Relaxed structures: AuCuZn2

Films of AuCuZn2 with (100) faces were cut to different thicknesses. Each has the bulk's composition, and bare surfaces. Indices refer to the conventional cell of the ordered crystal (Pmmn). The in-plane lattice was held at the bulk's, and all atoms relaxed.

The (100) surface of AuCuZn2 (Pmmn), 4.4 Å film, relaxed in r2SCAN:
8
Lattice="5.5831 0 0 0 4.5812 0 0 0 15.1915" pbc="T T F"
Zn 1.367 3.676 6.377
Zn 4.216 3.676 6.377
Au 2.792 1.388 6.457
Cu 0 1.353 6.563
Cu 2.792 3.228 8.628
Au 0 3.193 8.734
Zn 1.424 0.906 8.814
Zn 4.159 0.906 8.814

The (100) surface of AuCuZn2 (Pmmn), 4.4 Å film, relaxed in PBEsol:
8
Lattice="5.5325 0 0 0 4.5746 0 0 0 15.1915" pbc="T T F"
Zn 1.359 3.691 6.388
Zn 4.173 3.691 6.388
Au 2.766 1.405 6.474
Cu 0 1.368 6.582
Cu 2.766 3.206 8.609
Au 0 3.17 8.718
Zn 1.407 0.883 8.803
Zn 4.125 0.883 8.803

The (100) surface of AuCuZn2 (Pmmn), 6.6 Å film, relaxed in r2SCAN:
12
Lattice="5.5831 0 0 0 4.5812 0 0 0 17.383" pbc="T T F"
Zn 1.367 3.743 6.386
Zn 4.216 3.743 6.386
Cu 0 1.38 6.54
Au 2.792 1.478 6.497
Zn 1.403 0.835 8.691
Zn 4.18 0.835 8.691
Au 0 3.111 8.691
Cu 2.792 3.215 8.691
Cu 0 1.38 10.843
Au 2.792 1.478 10.886
Zn 1.367 3.743 10.997
Zn 4.216 3.743 10.997

The (100) surface of AuCuZn2 (Pmmn), 6.6 Å film, relaxed in PBEsol:
12
Lattice="5.5325 0 0 0 4.5746 0 0 0 17.383" pbc="T T F"
Zn 1.359 3.743 6.403
Zn 4.173 3.743 6.403
Au 2.766 1.476 6.507
Cu 0 1.39 6.558
Zn 1.391 0.824 8.691
Zn 4.141 0.824 8.691
Au 0 3.103 8.691
Cu 2.766 3.188 8.691
Cu 0 1.39 10.825
Au 2.766 1.476 10.876
Zn 1.359 3.743 10.98
Zn 4.173 3.743 10.98

The (100) surface of AuCuZn2 (Pmmn), 8.8 Å film, relaxed in r2SCAN:
16
Lattice="5.5831 0 0 0 4.5812 0 0 0 19.5745" pbc="T T F"
Au 2.792 1.358 6.449
Zn 1.364 3.647 6.37
Zn 4.219 3.647 6.37
Cu 0 1.308 6.532
Zn 1.399 0.812 8.682
Zn 4.184 0.812 8.682
Au 0 3.078 8.7
Cu 2.792 3.176 8.665
Cu 0 1.405 10.91
Au 2.792 1.503 10.875
Zn 1.392 3.769 10.892
Zn 4.191 3.769 10.892
Cu 2.792 3.273 13.043
Au 0 3.223 13.125
Zn 1.428 0.934 13.204
Zn 4.155 0.934 13.204

The (100) surface of AuCuZn2 (Pmmn), 8.8 Å film, relaxed in PBEsol:
16
Lattice="5.5325 0 0 0 4.5746 0 0 0 19.5745" pbc="T T F"
Zn 1.358 3.664 6.393
Zn 4.175 3.664 6.393
Au 2.766 1.376 6.471
Cu 0 1.327 6.553
Zn 1.388 0.807 8.693
Zn 4.145 0.807 8.693
Au 0 3.073 8.697
Cu 2.766 3.157 8.674
Cu 0 1.417 10.901
Au 2.766 1.502 10.877
Zn 1.378 3.768 10.882
Zn 4.154 3.768 10.882
Cu 2.766 3.247 13.021
Au 0 3.198 13.103
Zn 1.409 0.911 13.181
Zn 4.124 0.911 13.181

The (100) surface of AuCuZn2 (Pmmn), 11.0 Å film, relaxed in r2SCAN:
20
Lattice="5.5831 0 0 0 4.5812 0 0 0 21.766" pbc="T T F"
Zn 1.373 3.726 6.366
Zn 4.21 3.726 6.366
Cu 0 1.37 6.536
Au 2.792 1.439 6.456
Zn 1.403 0.854 8.683
Zn 4.18 0.854 8.683
Au 0 3.128 8.676
Cu 2.792 3.199 8.674
Cu 0 1.42 10.883
Au 2.792 1.495 10.883
Zn 1.396 3.755 10.883
Zn 4.187 3.755 10.883
Zn 1.403 0.854 13.083
Zn 4.18 0.854 13.083
Au 0 3.128 13.09
Cu 2.792 3.199 13.092
Cu 0 1.37 15.23
Au 2.792 1.439 15.31
Zn 1.373 3.726 15.4
Zn 4.21 3.726 15.4

The (100) surface of AuCuZn2 (Pmmn), 11.0 Å film, relaxed in PBEsol:
20
Lattice="5.5325 0 0 0 4.5746 0 0 0 21.766" pbc="T T F"
Zn 1.364 3.724 6.388
Zn 4.168 3.724 6.388
Au 2.766 1.438 6.483
Cu 0 1.374 6.56
Zn 1.389 0.843 8.698
Zn 4.143 0.843 8.698
Au 0 3.117 8.683
Cu 2.766 3.178 8.68
Cu 0 1.435 10.883
Au 2.766 1.505 10.883
Zn 1.382 3.76 10.883
Zn 4.15 3.76 10.883
Zn 1.389 0.843 13.067
Zn 4.143 0.843 13.067
Au 0 3.117 13.083
Cu 2.766 3.178 13.086
Cu 0 1.374 15.206
Au 2.766 1.438 15.283
Zn 1.364 3.724 15.377
Zn 4.168 3.724 15.377
